Computed properties of MgZn4SSe4 (R3m)

The starting structure is that of Zn5SSe4 (R3m), with 1/5 of the Zn replaced by Mg in one ordered arrangement.

How was it computed?
Structure relaxed by PBE in the program Quantum ESPRESSO. Relaxed separately: the machine-learned potential PET-OMat-S.

Computing times, on virtual CPUs of a shared server
Method | k-points | One run
PBE (Quantum ESPRESSO) | 7×7×7 | 5.3 min on 8 CPUs
PET-OMat-S | n/a | under 1 s on 1 CPU
One run is the wall time to compute the 10-atom cell from scratch, at fixed geometry with those k-points, plus any analysis of its bands, orbitals and charges, which differs between methods.

The formation energy's elemental references include the S8 molecule.

Where are the atoms?
The crystal is trigonal, R3m (No. 160, hexagonal axes), with a = 4.041 Å, c = 49.712 Å. Its sites are Mg 3a (0, 0, 0.6012); S 3a (0, 0, 0.0513); Zn 3a (0, 0, 0.0039), 3a (0, 0, 0.3984), 3a (0, 0, 0.7985), 3a (0, 0, 0.1984); Se 3a (0, 0, 0.4484), 3a (0, 0, 0.8483), 3a (0, 0, 0.2482), 3a (0, 0, 0.6534). Mg has 4 Se at 2.53 to 2.60 Å.

What is known of its stability?
At 0 K, PET-OMat-S finds no imaginary vibration in a supercell of 40 atoms.

What does the calculation predict?
Property | PBE | PET-OMat-S
Band gap (eV) | 1.35 | n/a
Formation energy (eV/atom) | −0.818 | −0.823
Volume per atom (Å³) | 23.44 | 23.55
Bulk modulus (GPa) | n/a | 55

In PBE the gap is direct; the valence edge is mainly Se p; the conduction edge is mainly Zn s and Se s.